Relaxed structures from a DFT study of interstitial B in As2Se3 (P21/c)

They can include metastable forms and reference structures, such as a clean host or a free molecule. Learned potentials proposed many of the starting structures, and made any amorphous part.

A periodic cell (48 As, 1 B and 72 Se atoms, atomic moments summing to 0.6 μB), relaxed in r2SCAN+rVV10:
121
Lattice="0.1042 9.9959 12.0943 -0.1042 9.9959 -12.0943 -12.9675 9.9959 -0.0064" pbc="T T T"
Se -2.418 11.961 -10.61
Se -6.511 15.865 -10.206
As -11.413 17.989 -9.233
As -3.697 13.097 -8.88
Se -0.232 11.072 -7.823
Se -4.3 10.956 -7.704
Se -12.808 16.95 -7.516
Se -8.498 17.025 -7.516
Se -6.697 13.873 -7.341
Se -2.182 13.832 -7.228
B -1.322 12.144 -6.448
As -10.314 21.73 -6.235
As -6.225 11.906 -6.148
As -11.462 18.218 -5.91
As -7.085 18.23 -5.916
As -2.724 7.991 -5.834
As -2.838 10.894 -5.81
Se -2.094 16.144 -4.871
Se -10.756 16.167 -4.886
Se -6.438 16.165 -4.878
Se -2.055 5.897 -4.782
Se -0.266 12.871 -4.781
Se -8.937 12.956 -4.63
Se -4.739 13.055 -4.617
Se -8.892 22.924 -4.62
Se -0.069 8.969 -4.2
Se -4.254 19.039 -4.196
Se -8.599 19.057 -4.194
Se -4.245 8.791 -4.104
As -4.898 6.672 -3.163
As -0.529 6.818 -3.169
As -9.188 16.933 -3.21
As -4.853 16.922 -3.207
As -0.526 16.922 -3.198
As -1.656 11.947 -3.01
As -10.316 11.905 -2.884
As -6.056 11.925 -2.853
As -10.316 21.918 -2.914
As -5.979 21.87 -2.865
Se -2.258 14.042 -1.952
Se -2.247 3.982 -1.858
Se -10.895 14.027 -1.897
Se -6.621 14.045 -1.865
Se -10.894 24.03 -1.898
Se -6.249 7.816 -1.47
Se -1.969 7.844 -1.474
Se -10.586 17.933 -1.477
Se -6.242 17.938 -1.469
Se -1.929 17.939 -1.471
Se -4.419 11.139 -1.265
Se -0.111 11.147 -1.31
Se -0.06 1.116 -1.201
Se -8.725 11.131 -1.229
Se -8.768 21.113 -1.226
Se -4.419 21.101 -1.175
As -12.399 13.173 -0.164
As -3.754 13.186 -0.213
As -12.446 23.178 -0.217
As -8.116 23.164 -0.183
As -3.743 3.157 -0.123
As -8.118 13.178 -0.137
As -0.539 6.688 0.134
As -9.172 16.719 0.116
As -4.838 16.729 0.138
As -0.531 16.718 0.133
As -9.191 26.698 0.135
As -4.862 6.647 0.163
Se -12.864 18.759 1.136
Se -4.22 8.731 1.15
Se -8.546 8.767 1.163
Se -8.509 18.766 1.17
Se -4.179 18.766 1.22
Se -12.881 28.765 1.196
Se -2.373 11.946 1.394
Se -10.989 11.955 1.426
Se -6.684 11.951 1.42
Se -11.064 21.944 1.398
Se -6.715 21.972 1.443
Se -2.044 15.847 1.842
Se -10.68 15.888 1.838
Se -6.367 15.867 1.837
Se -2.027 5.866 1.875
Se -10.716 25.871 1.855
As -6.977 8.011 2.845
As -2.65 7.991 2.839
As -11.289 18.008 2.82
As -2.631 17.941 2.895
As -6.955 17.974 2.853
As -3.772 12.958 3.139
As -12.345 13.059 3.129
As -12.45 22.96 3.139
As -8.173 22.986 3.109
As -8.083 12.964 3.155
Se -4.364 10.841 4.14
Se -0.045 10.844 4.15
Se -8.683 10.854 4.154
Se -8.669 20.875 4.159
Se -4.058 7.002 4.576
Se -4.058 16.896 4.578
Se -12.675 16.989 4.556
Se -8.36 16.975 4.578
Se -6.504 13.74 4.817
Se -2.204 13.731 4.821
Se -10.754 13.807 4.797
Se -10.87 23.744 4.813
As -5.879 11.684 5.87
As -1.569 11.671 5.874
As -10.222 21.698 5.868
As -2.64 8.201 6.173
As -6.931 18.145 6.201
As -11.282 18.202 6.166
Se -6.392 16.05 7.227
Se -10.649 16.147 7.215
Se -4.48 12.89 7.491
Se -0.149 12.85 7.488
Se -12.803 19.039 7.886
Se -8.452 19.021 7.904
As -9.084 16.91 8.897
As -1.55 11.86 9.231
Se -6.474 13.994 10.219
Se -10.481 17.93 10.622

A periodic cell (48 As, 1 B and 72 Se atoms, charge +2, atomic moments summing to 0.6 μB), relaxed in r2SCAN+rVV10:
121
Lattice="0.1042 9.9959 12.0943 -0.1042 9.9959 -12.0943 -12.9675 9.9959 -0.0064" pbc="T T T"
Se -2.528 12.006 -10.567
Se -6.462 15.914 -10.248
As -11.379 18.033 -9.286
As -3.937 12.987 -8.826
Se -4.526 10.859 -7.862
Se -0.167 10.874 -7.902
Se -12.735 16.995 -7.527
Se -8.449 17.008 -7.536
Se -6.696 13.771 -7.211
Se -2.354 13.757 -7.175
As -6.052 11.714 -6.164
As -1.671 11.7 -6.17
As -10.29 21.723 -6.184
As -2.726 8.087 -5.987
As -11.308 18.217 -5.955
As -7.05 18.236 -5.936
Se -10.683 16.169 -4.878
Se -6.431 16.192 -4.859
Se -2.081 16.186 -4.86
Se -4.655 12.938 -4.574
Se -0.254 12.932 -4.596
Se -8.963 12.992 -4.585
Se -8.879 22.96 -4.598
Se -2.07 6.145 -4.501
Se -4.132 8.962 -4.222
Se -12.83 19.081 -4.218
Se -8.577 19.096 -4.219
Se -4.258 19.089 -4.209
As -4.94 6.919 -3.177
As -9.125 16.986 -3.198
As -4.854 16.981 -3.192
As -0.512 16.998 -3.195
As -0.119 7.068 -2.979
As -6.091 11.95 -2.874
As -1.656 11.929 -2.875
As -10.402 12.025 -2.876
As -10.304 21.977 -2.868
As -6.019 21.953 -2.812
Se -6.693 14.068 -1.882
Se -2.255 14.066 -1.94
Se -10.88 24.095 -1.869
Se -10.941 14.122 -1.797
Se -2.375 4.214 -1.67
Se -6.268 8.01 -1.473
Se -10.59 18.015 -1.491
Se -6.245 18.007 -1.465
Se -1.94 17.978 -1.475
Se -1.729 7.989 -1.426
Se -0.24 1.245 -1.196
Se -8.883 11.173 -1.207
Se -4.498 11.183 -1.224
Se -0.09 11.186 -1.183
Se -8.747 21.175 -1.191
Se -4.353 21.192 -1.183
As -3.798 13.255 -0.258
As -8.229 13.233 -0.177
As -12.424 23.247 -0.175
As -12.475 13.252 -0.101
As -8.123 23.212 -0.104
As -3.882 3.243 0.005
As -4.856 6.772 0.128
As -9.196 16.728 0.138
As -4.856 16.747 0.115
As -0.525 16.744 0.106
As -9.183 26.748 0.108
As -0.448 6.713 0.245
Se -8.537 8.808 1.164
Se -4.156 8.812 1.155
Se -12.784 18.789 1.223
Se -8.542 18.792 1.168
Se -4.194 18.775 1.209
Se -12.882 28.795 1.169
Se -6.8 11.976 1.393
Se -2.443 12.009 1.36
Se -11.041 22.016 1.448
Se -11.075 11.993 1.458
Se -6.739 21.957 1.487
Se -6.403 15.888 1.804
Se -2.044 15.85 1.798
Se -10.693 25.904 1.828
Se -2.043 5.888 1.878
Se -10.665 15.887 1.883
As -6.956 8.037 2.832
As -4.135 12.884 2.839
As -2.604 17.95 2.829
As -6.978 17.993 2.841
As -2.629 8.01 2.856
As -11.225 18.01 2.902
As -12.443 23.036 3.149
As -12.448 13.003 3.214
As -8.134 12.988 3.16
As -8.143 22.993 3.201
Se -0.157 10.913 4.117
Se -8.672 10.882 4.188
Se -8.758 20.878 4.2
Se -4.021 10.988 4.313
Se -4.037 6.993 4.575
Se -4.033 16.902 4.562
Se -12.671 17.001 4.588
Se -8.369 16.974 4.569
Se -6.457 13.776 4.771
Se -10.891 23.789 4.843
Se -10.854 13.774 4.867
Se -2.063 13.989 4.966
As -1.739 11.697 5.736
As -5.83 11.783 5.907
As -10.247 21.749 5.912
As -2.634 8.217 6.174
As -11.286 18.241 6.186
As -6.993 18.227 6.167
B -1.379 14.51 6.69
Se -10.648 16.189 7.231
Se -6.364 16.167 7.215
Se -4.536 13.02 7.559
Se -0.269 13.175 7.607
Se -12.801 19.114 7.887
Se -8.483 19.081 7.892
As -9.081 16.965 8.898
As -1.815 12.097 9.401
Se -6.479 14.068 10.289
Se -10.482 17.987 10.617

A periodic cell (24 As, 1 B and 36 Se atoms, charge +3), relaxed in r2SCAN+rVV10:
61
Lattice="0 9.9959 0 0.1042 0 12.0943 12.9675 0 0.0064" pbc="T T T"
As 12.395 6.719 0.202
As 8.073 6.762 0.174
As 3.777 6.972 0.162
Se 0.04 8.848 1.125
Se 8.726 8.821 1.193
Se 4.492 9.067 1.315
Se 10.528 2.002 1.445
Se 6.308 2.079 1.434
Se 2.125 1.433 1.579
Se 10.864 5.914 1.899
Se 6.491 5.983 1.887
Se 2.411 6.141 1.96
B 3.066 9.944 2.571
As 1.604 8.203 2.814
As 10.272 8.04 2.889
As 0.572 2.718 3.05
As 6.139 8.038 3.038
As 4.764 2.861 3.137
As 9.238 3.123 3.189
Se 4.161 0.656 4.196
Se 12.859 0.752 4.237
Se 8.666 0.995 4.182
Se 8.871 7.022 4.613
Se 4.611 7.078 4.642
Se 0.369 7.222 4.647
Se 1.996 3.793 4.722
Se 11.017 3.833 4.697
Se 6.201 3.69 4.869
As 7.164 1.747 5.921
As 11.349 1.779 5.861
As 2.43 1.846 5.97
As 10.293 8.264 6.203
As 6.008 8.285 6.284
As 1.788 8.36 6.303
Se 2.383 6.245 7.232
Se 6.603 6.182 7.24
Se 11.065 6.202 7.168
Se 3.985 2.946 7.452
Se 12.85 2.921 7.466
Se 8.509 3.071 7.478
Se 8.817 9.036 7.956
Se 0.195 9.112 7.991
Se 4.486 9.108 7.998
As 8.184 6.915 8.919
As 12.57 6.959 8.907
As 3.92 6.973 8.967
As 11.447 1.796 9.134
As 7.095 2.052 9.198
As 2.667 1.922 9.258
Se 2.035 4.1 10.154
Se 6.522 4.16 10.23
Se 11.099 3.998 10.272
Se 11.125 7.902 10.645
Se 2.431 8.027 10.64
Se 6.825 7.99 10.637
Se 4.375 1.243 10.827
Se 8.7 1.204 10.828
Se 12.96 1.144 10.903
As 0.231 3.43 11.606
As 9.298 3.213 11.935
As 4.994 3.277 11.909

A periodic cell (24 As, 1 B and 36 Se atoms, charge +1), relaxed in r2SCAN+rVV10:
61
Lattice="0 9.9959 0 0.1042 0 12.0943 12.9675 0 0.0064" pbc="T T T"
As 3.764 6.746 0.123
As 12.439 6.698 0.131
As 8.098 6.75 0.182
Se 0.089 8.783 1.149
Se 4.362 8.798 1.21
Se 8.763 8.783 1.278
Se 1.997 1.923 1.494
Se 6.322 1.987 1.505
Se 10.631 1.996 1.497
Se 2.25 5.89 1.837
Se 6.506 5.914 1.836
Se 10.969 5.885 1.879
As 1.662 8.011 2.818
As 5.926 8.015 2.878
As 10.376 8.001 2.892
As 0.586 2.98 3.185
As 4.91 3.006 3.211
As 9.256 3.063 3.195
Se 4.319 0.888 4.209
Se 12.879 0.908 4.244
Se 8.766 0.954 4.287
Se 0.233 6.927 4.52
Se 9.013 6.779 4.577
Se 4.539 7.002 4.626
Se 10.889 3.972 4.727
Se 2.137 3.774 4.863
Se 6.475 3.796 4.882
As 2.803 1.735 5.922
As 7.144 1.758 5.936
As 11.421 1.972 5.914
B 10.216 7.12 6.083
As 1.572 8.115 6.14
As 5.961 8.242 6.191
As 10.594 9.066 6.388
Se 10.714 5.759 7.334
Se 2.219 6.136 7.273
Se 6.689 6.221 7.255
Se 4.209 2.965 7.513
Se 8.498 2.986 7.559
Se 12.94 2.982 7.554
Se 12.701 8.862 7.772
Se 4.427 9.053 7.893
Se 8.905 9.218 8.077
As 12.304 6.736 8.944
As 3.846 6.939 8.9
As 8.258 6.982 8.923
As 2.84 1.936 9.249
As 11.472 2.004 9.24
As 7.11 1.971 9.293
Se 2.237 4.03 10.284
Se 6.528 4.083 10.288
Se 10.901 4.08 10.34
Se 2.453 7.961 10.61
Se 6.838 7.992 10.645
Se 11.045 7.879 10.661
Se 13.007 1.136 10.893
Se 4.409 1.162 10.923
Se 8.696 1.204 10.961
As 0.71 3.153 11.985
As 5.018 3.209 12
As 9.334 3.241 12.02

A periodic cell (48 As, 1 B and 72 Se atoms, charge +1), relaxed in r2SCAN+rVV10:
121
Lattice="0.1042 9.9959 12.0943 -0.1042 9.9959 -12.0943 -12.9675 9.9959 -0.0064" pbc="T T T"
Se -2.52 12.018 -10.635
Se -6.552 15.905 -10.268
As -11.451 18.048 -9.26
As -3.919 13 -8.89
Se -4.52 10.88 -7.909
Se -0.154 10.862 -7.917
Se -4.053 16.701 -7.549
Se -12.837 17.044 -7.515
Se -8.525 17.016 -7.509
Se -2.298 13.722 -7.243
Se -6.653 13.787 -7.224
As -6.029 11.722 -6.182
As -1.663 11.669 -6.175
As -10.316 21.748 -6.18
B -2.849 17.101 -6.056
As -2.807 8.284 -5.906
As -11.43 18.279 -5.928
As -7.109 18.254 -5.945
Se -2.17 6.225 -4.854
Se -10.788 16.226 -4.871
Se -6.427 16.227 -4.858
Se -2.358 15.775 -4.769
Se -4.616 12.93 -4.591
Se -0.247 12.88 -4.587
Se -8.919 12.99 -4.597
Se -8.945 23.015 -4.587
Se -4.312 9.124 -4.174
Se -12.937 19.113 -4.199
Se -8.586 19.113 -4.214
Se -4.209 19.228 -4.083
As -4.907 7.002 -3.195
As -0.573 6.999 -3.21
As -0.786 16.805 -3.17
As -9.203 16.995 -3.216
As -4.858 17.009 -3.2
As -10.32 11.996 -2.864
As -1.671 11.919 -2.84
As -6.018 11.95 -2.843
As -10.326 21.984 -2.849
As -6.018 22.041 -2.839
Se -10.926 14.097 -1.852
Se -6.597 14.081 -1.87
Se -2.299 4.186 -1.814
Se -2.247 14.034 -1.822
Se -10.933 24.087 -1.838
Se -1.969 8.012 -1.472
Se -10.599 18.01 -1.491
Se -6.266 18.023 -1.483
Se -6.291 8.015 -1.446
Se -2.057 17.91 -1.435
Se -0.156 1.22 -1.233
Se -8.744 11.205 -1.204
Se -4.427 11.174 -1.178
Se -0.08 11.166 -1.178
Se -8.735 21.208 -1.195
Se -4.424 21.261 -1.191
As -3.804 3.305 -0.103
As -12.442 13.231 -0.137
As -8.104 13.248 -0.132
As -3.806 13.228 -0.121
As -12.452 23.221 -0.122
As -8.132 23.255 -0.11
As -4.902 6.766 0.137
As -0.541 6.778 0.085
As -9.205 16.766 0.097
As -4.888 16.771 0.138
As -9.256 26.758 0.123
As -0.605 16.719 0.162
Se -8.599 8.816 1.178
Se -12.905 18.821 1.183
Se -8.612 18.817 1.188
Se -4.27 18.833 1.183
Se -12.936 28.797 1.159
Se -4.238 8.785 1.267
Se -11.044 11.979 1.441
Se -6.708 12.006 1.458
Se -2.405 12.036 1.488
Se -11.053 21.997 1.481
Se -6.722 22.016 1.468
Se -2.008 5.898 1.826
Se -10.72 15.898 1.808
Se -6.418 15.929 1.844
Se -2.113 15.933 1.886
Se -10.754 25.917 1.852
As -7.029 8.014 2.841
As -11.314 18.012 2.8
As -7.021 18.043 2.847
As -2.616 7.984 2.866
As -2.698 18.071 2.863
As -12.443 12.985 3.179
As -8.116 13.017 3.185
As -3.816 13.103 3.176
As -8.127 23.023 3.197
As -12.441 23.055 3.19
Se -8.687 10.906 4.198
Se -4.344 10.996 4.237
Se -0.186 11.01 4.247
Se -8.745 20.91 4.188
Se -12.745 16.924 4.503
Se -8.432 17.038 4.583
Se -4.13 17.096 4.589
Se -2.236 14.059 4.742
Se -10.86 13.788 4.834
Se -6.55 13.84 4.842
Se -10.857 23.828 4.85
As -5.902 11.813 5.934
As -1.659 12.073 5.921
As -10.243 21.775 5.913
As -11.421 18.145 6.1
As -7.045 18.277 6.186
As -2.396 9.072 6.333
Se -6.408 16.231 7.249
Se -10.828 16.181 7.274
Se -4.538 13.089 7.524
Se -0.165 13.153 7.532
Se -0.325 8.927 7.746
Se -8.609 19.099 7.884
As -9.182 16.993 8.894
As -1.598 12.104 9.222
Se -6.528 14.143 10.268
Se -10.586 17.985 10.626

A periodic cell (24 As, 1 B and 36 Se atoms, charge +1), relaxed in r2SCAN+rVV10:
61
Lattice="0 9.9959 0 0.1042 0 12.0943 12.9675 0 0.0064" pbc="T T T"
As 12.376 6.728 0.116
As 3.718 6.821 0.124
As 8.07 6.796 0.145
Se 0.01 8.78 1.164
Se 8.737 8.816 1.222
Se 4.351 8.854 1.205
Se 10.675 2.08 1.379
Se 2.002 2.024 1.475
Se 6.29 2.046 1.57
Se 2.22 5.925 1.827
Se 6.505 5.937 1.832
Se 10.834 5.857 1.805
As 1.606 8.03 2.826
As 10.261 7.942 2.887
As 5.936 8.046 2.854
As 9.412 3.204 3.136
As 0.469 3.078 3.19
As 4.933 3.064 3.342
Se 12.856 0.825 4.017
Se 9.005 0.972 4.132
Se 4.303 0.919 4.254
Se 0.242 6.988 4.561
Se 4.574 7.017 4.602
Se 8.781 6.992 4.571
Se 11.028 4.08 4.71
Se 6.656 3.728 4.914
Se 2.032 3.799 4.878
As 11.071 0.84 5.598
As 7.445 1.707 5.935
As 2.737 1.756 5.911
B 10.87 2.774 6.245
As 10.339 7.964 6.214
As 1.575 8.239 6.183
As 6 8.23 6.187
Se 2.306 6.222 7.239
Se 9.051 2.899 7.3
Se 6.615 6.192 7.276
Se 4.177 3.027 7.446
Se 10.846 5.946 7.399
Se 12.506 2.925 7.483
Se 12.904 8.993 7.84
Se 8.87 9.033 7.884
Se 4.454 9.139 7.874
As 12.458 6.862 8.93
As 3.846 7.045 8.914
As 8.204 6.968 8.93
As 2.897 2.011 9.214
As 11.334 1.874 9.338
As 6.854 1.969 9.464
Se 10.77 4.039 10.275
Se 2.347 4.074 10.277
Se 6.513 4.191 10.355
Se 11.079 7.945 10.625
Se 6.795 8.03 10.629
Se 2.426 8.059 10.621
Se 4.745 1.213 10.745
Se 0.134 1.184 10.835
Se 8.503 1.187 11
As 0.74 3.217 11.937
As 9.26 3.278 11.987
As 5.012 3.285 12.09

A periodic cell (24 As, 1 B and 36 Se atoms, charge -1), relaxed in r2SCAN+rVV10:
61
Lattice="0 9.9959 0 0.1042 0 12.0943 12.9675 0 0.0064" pbc="T T T"
As 12.454 6.748 0.13
As 4.025 5.853 0.519
Se 8.459 8.664 0.974
Se 0.124 8.799 1.173
Se 10.593 2.039 1.431
Se 1.978 2.045 1.473
Se 6.372 2.014 1.501
Se 4.113 9.05 1.46
Se 10.819 5.885 1.722
Se 6.023 5.853 1.845
Se 2.203 5.856 2.096
As 10.104 7.999 2.625
As 5.819 8.034 2.879
As 1.705 8.105 2.879
As 9.203 3.04 3.167
As 0.578 3.052 3.208
As 4.939 3.06 3.198
Se 8.624 0.922 4.171
Se 12.94 0.916 4.174
Se 4.373 0.942 4.254
Se 8.904 7.002 4.541
Se 0.123 7.093 4.568
Se 10.771 3.803 4.848
Se 4.604 7.06 4.773
Se 2.149 3.795 4.885
Se 6.494 3.859 4.881
As 2.806 1.73 5.917
As 7.1 1.773 5.893
As 11.434 1.753 5.896
As 1.636 8.222 6.128
As 10.399 8.213 6.099
As 6.115 8.217 6.3
Se 11.111 6.171 7.14
Se 2.222 6.209 7.268
Se 6.786 6.214 7.449
Se 4.182 2.948 7.534
Se 8.53 2.947 7.509
Se 12.839 2.97 7.508
Se 4.444 9.093 7.826
Se 0.158 9.142 7.867
Se 8.963 9.021 8.016
As 3.923 6.981 8.88
As 12.621 7.011 8.853
As 8.659 6.859 8.97
As 2.785 1.862 9.225
As 7.126 1.893 9.202
As 11.436 1.963 9.238
Se 2.274 4.009 10.227
Se 6.432 3.987 10.199
Se 10.863 4.09 10.22
Se 11.174 7.969 10.598
Se 2.652 8.025 10.692
Se 4.342 0.991 10.826
Se 5.96 8.035 10.803
Se 8.698 1.171 10.886
Se 12.997 1.195 10.921
As 7.849 6.834 11.569
As 4.982 3.018 11.922
As 0.71 3.256 11.935
As 9.296 3.257 11.917
B 4.275 7.783 11.982

A periodic cell (24 As, 1 B and 36 Se atoms, charge -1), relaxed in r2SCAN+rVV10:
61
Lattice="0 9.9959 0 0.1042 0 12.0943 12.9675 0 0.0064" pbc="T T T"
As 3.891 6.736 0.11
As 8.16 6.726 0.145
As 12.478 6.682 0.095
Se 0.169 8.748 1.102
Se 4.489 8.817 1.129
Se 8.874 8.789 1.137
Se 10.489 2.021 1.447
Se 1.863 1.944 1.465
Se 6.207 2.041 1.474
Se 2.357 5.88 1.81
Se 10.993 5.856 1.829
Se 6.611 5.949 1.865
As 1.749 8.001 2.785
As 10.407 7.984 2.837
As 6.048 8.086 2.837
As 9.119 3.107 3.144
As 0.428 2.954 3.165
As 4.768 3.052 3.161
Se 12.782 0.848 4.181
Se 4.236 0.929 4.187
Se 8.515 1.032 4.194
Se 0.374 6.986 4.516
Se 8.96 6.976 4.514
Se 4.645 7.139 4.572
Se 1.978 3.754 4.844
Se 10.716 3.825 4.825
Se 6.296 3.962 4.787
As 2.682 1.713 5.885
As 11.235 1.715 5.875
As 7.001 1.946 5.882
As 1.753 8.214 6.134
As 6.079 8.408 6.21
As 10.332 7.948 6.273
Se 6.744 6.273 7.143
Se 11.309 5.908 7.171
Se 2.448 6.156 7.162
Se 12.748 2.79 7.502
Se 4.051 2.96 7.494
Se 8.335 3.223 7.513
B 8.899 8.143 7.697
Se 8.307 9.922 7.664
Se 0.232 9.009 7.857
Se 4.494 9.106 7.923
As 3.996 6.941 8.858
As 12.71 6.853 8.853
As 8.318 6.675 8.953
As 2.691 1.916 9.236
As 11.316 1.867 9.235
As 6.965 2.092 9.225
Se 2.095 4.026 10.239
Se 10.799 4.018 10.21
Se 6.394 4.202 10.348
Se 11.191 7.838 10.525
Se 2.569 7.91 10.585
Se 6.982 7.93 10.563
Se 12.888 1.094 10.912
Se 4.282 1.172 10.896
Se 8.534 1.236 10.871
As 0.568 3.157 11.94
As 9.236 3.262 11.921
As 4.891 3.234 11.959

A periodic cell (48 As and 72 Se atoms), relaxed in r2SCAN+rVV10 with forces of up to 0.16 eV/Å left:
120
Lattice="0.1042 9.9959 12.0943 -0.1042 9.9959 -12.0943 -12.9675 9.9959 -0.0064" pbc="T T T"
Se -2.536 12.028 -10.621
Se -6.44 15.915 -10.249
As -11.344 18.015 -9.257
As -3.943 13.035 -8.895
Se -4.548 10.93 -7.895
Se -0.227 10.9 -7.897
Se -12.749 17.012 -7.528
Se -8.434 17.032 -7.529
Se -6.688 13.819 -7.226
Se -2.367 13.806 -7.226
As -6.052 11.776 -6.171
As -1.732 11.756 -6.172
As -10.381 21.748 -6.175
As -2.715 8.246 -5.93
As -11.363 18.254 -5.93
As -7.042 18.269 -5.93
Se -2.064 6.197 -4.875
Se -10.709 16.203 -4.878
Se -6.392 16.219 -4.874
Se -2.073 16.196 -4.876
Se -8.975 12.99 -4.574
Se -4.647 13.005 -4.576
Se -0.332 12.979 -4.566
Se -8.989 22.976 -4.571
Se -4.214 9.1 -4.202
Se -12.875 19.093 -4.206
Se -8.551 19.111 -4.205
Se -4.206 19.109 -4.199
As -4.811 6.984 -3.207
As -0.488 6.976 -3.208
As -9.134 16.99 -3.212
As -4.808 16.992 -3.209
As -0.491 16.966 -3.21
As -10.374 11.981 -2.842
As -6.06 12.006 -2.848
As -1.75 11.982 -2.838
As -10.39 21.966 -2.84
As -6.057 21.981 -2.836
Se -2.311 4.086 -1.862
Se -10.967 14.099 -1.851
Se -6.644 14.107 -1.854
Se -10.988 24.086 -1.856
Se -2.331 14.099 -1.844
Se -6.22 7.989 -1.481
Se -1.899 7.977 -1.48
Se -10.55 17.99 -1.486
Se -6.213 18.003 -1.48
Se -1.891 17.975 -1.476
Se -0.145 1.192 -1.168
Se -8.785 11.211 -1.184
Se -4.495 11.215 -1.177
Se -0.172 11.194 -1.174
Se -8.803 21.2 -1.177
Se -4.483 21.202 -1.168
As -3.82 3.266 -0.13
As -12.469 13.244 -0.125
As -8.15 13.261 -0.124
As -3.837 13.256 -0.117
As -12.484 23.239 -0.122
As -8.162 23.256 -0.128
As -0.506 6.745 0.12
As -4.826 6.756 0.119
As -0.502 16.737 0.123
As -9.147 16.762 0.11
As -4.826 16.757 0.118
As -9.148 26.746 0.114
Se -8.51 8.811 1.164
Se -4.173 8.809 1.164
Se -12.821 18.793 1.164
Se -8.509 18.812 1.173
Se -4.166 18.801 1.177
Se -12.821 28.783 1.171
Se -11.074 12.013 1.475
Se -6.761 12.031 1.48
Se -2.444 12.018 1.477
Se -11.078 22.008 1.473
Se -6.764 22.03 1.472
Se -2.015 5.91 1.848
Se -10.644 15.906 1.839
Se -6.336 15.918 1.845
Se -10.645 25.892 1.845
Se -2.011 15.894 1.85
As -6.928 8.041 2.831
As -2.598 8.035 2.835
As -11.245 18.019 2.835
As -6.928 18.035 2.838
As -2.593 18.012 2.844
As -12.494 13.019 3.197
As -8.171 13.031 3.21
As -3.838 13.026 3.215
As -12.494 23.004 3.201
As -8.164 23.027 3.209
Se -8.764 10.911 4.196
Se -4.441 10.908 4.2
Se -0.109 10.887 4.2
Se -8.751 20.905 4.195
Se -4.008 7.034 4.567
Se -12.654 17.013 4.563
Se -8.33 17.025 4.568
Se -4.012 17.014 4.568
Se -10.926 13.804 4.868
Se -6.59 13.808 4.874
Se -2.252 13.789 4.88
Se -10.922 23.79 4.869
As -1.615 11.732 5.927
As -5.943 11.757 5.928
As -10.258 21.743 5.923
As -2.605 8.256 6.166
As -11.257 18.244 6.161
As -6.934 18.256 6.167
Se -10.607 16.194 7.215
Se -6.287 16.203 7.221
Se -4.545 12.982 7.528
Se -0.217 12.962 7.527
Se -12.756 19.087 7.895
Se -8.446 19.094 7.892
As -9.034 16.974 8.885
As -1.621 11.956 9.259
Se -6.552 14.104 10.242
Se -10.447 17.977 10.612

A periodic cell (48 As, 1 B and 72 Se atoms, charge -1), relaxed in r2SCAN+rVV10:
121
Lattice="0.1042 9.9959 12.0943 -0.1042 9.9959 -12.0943 -12.9675 9.9959 -0.0064" pbc="T T T"
Se -2.54 12.067 -10.615
Se -6.446 15.959 -10.228
As -11.308 18.047 -9.263
As -3.944 13.144 -8.926
Se -0.276 10.926 -7.863
Se -4.515 11.061 -7.863
Se -12.674 17.006 -7.536
Se -8.433 17.136 -7.538
Se -2.357 13.899 -7.257
Se -6.717 13.977 -7.281
As -1.822 11.821 -6.18
As -6.019 11.959 -6.166
As -10.401 21.773 -6.172
As -11.332 18.281 -5.926
As -7.045 18.354 -5.927
As -2.766 7.975 -5.83
Se -1.73 5.967 -4.91
Se -10.626 16.237 -4.881
Se -2.071 16.22 -4.875
Se -6.396 16.287 -4.899
Se -8.985 13.035 -4.576
Se -0.387 13.024 -4.568
Se -4.714 13.305 -4.552
Se -9.01 22.991 -4.557
B -4.167 8.191 -4.364
Se -4.689 9.976 -4.304
Se -12.851 19.094 -4.211
Se -4.201 19.136 -4.196
Se -8.549 19.174 -4.191
As -4.758 6.664 -3.16
As -0.366 6.949 -3.211
As -9.082 17.042 -3.195
As -4.826 17.026 -3.207
As -0.489 16.973 -3.205
As -10.339 11.998 -2.829
As -1.823 12.059 -2.843
As -6.081 12.17 -2.845
As -10.429 21.98 -2.838
As -6.078 21.962 -2.82
Se -2.277 4.04 -1.887
Se -10.967 14.107 -1.837
Se -2.334 14.174 -1.796
Se -11.01 24.095 -1.837
Se -6.646 14.284 -1.727
Se -6.093 7.905 -1.533
Se -1.903 7.926 -1.542
Se -10.515 18.027 -1.474
Se -1.874 17.994 -1.469
Se -6.199 18.065 -1.467
Se -0.251 11.212 -1.188
Se -8.733 11.267 -1.178
Se -4.524 11.313 -1.191
Se -8.868 21.196 -1.159
Se -0.119 1.171 -1.141
Se -4.505 21.198 -1.147
As -3.798 3.276 -0.156
As -12.474 13.241 -0.119
As -8.157 13.327 -0.09
As -3.875 13.328 -0.082
As -12.524 23.237 -0.125
As -8.191 23.251 -0.124
As -4.791 6.735 0.138
As -0.505 6.773 0.109
As -9.119 16.81 0.133
As -4.821 16.806 0.132
As -0.474 16.756 0.127
As -9.093 26.788 0.105
Se -4.136 8.825 1.122
Se -8.45 8.864 1.12
Se -12.814 18.83 1.138
Se -4.121 18.824 1.22
Se -8.485 18.856 1.199
Se -12.813 28.801 1.184
Se -11.084 12.016 1.495
Se -2.485 12.04 1.488
Se -6.761 12.072 1.499
Se -11.11 22.014 1.468
Se -6.763 22.068 1.48
Se -10.647 15.943 1.833
Se -6.345 15.947 1.839
Se -1.995 15.873 1.815
Se -10.587 25.933 1.836
Se -1.982 5.952 1.864
As -6.9 8.106 2.817
As -2.59 8.083 2.83
As -11.254 18.055 2.828
As -2.586 17.953 2.889
As -6.916 18.053 2.868
As -12.518 13.024 3.206
As -3.858 13.046 3.236
As -8.182 13.063 3.221
As -12.506 23.018 3.203
As -8.171 23.083 3.198
Se -8.781 10.941 4.199
Se -4.455 10.923 4.207
Se -0.105 10.893 4.193
Se -8.688 20.96 4.226
Se -4.009 7.082 4.56
Se -4.021 16.904 4.551
Se -12.651 17.039 4.558
Se -8.322 17.045 4.586
Se -10.958 13.826 4.878
Se -6.62 13.825 4.902
Se -2.259 13.782 4.902
Se -10.947 23.803 4.884
As -1.613 11.712 5.928
As -5.966 11.763 5.935
As -10.24 21.76 5.921
As -2.602 8.282 6.171
As -11.24 18.251 6.168
As -6.906 18.293 6.192
Se -10.601 16.195 7.215
Se -6.281 16.193 7.213
Se -0.165 12.85 7.54
Se -4.56 12.963 7.542
Se -12.755 19.09 7.893
Se -8.466 19.104 7.891
As -9.028 16.987 8.884
As -1.593 11.89 9.271
Se -6.568 14.085 10.27
Se -10.423 18.002 10.612
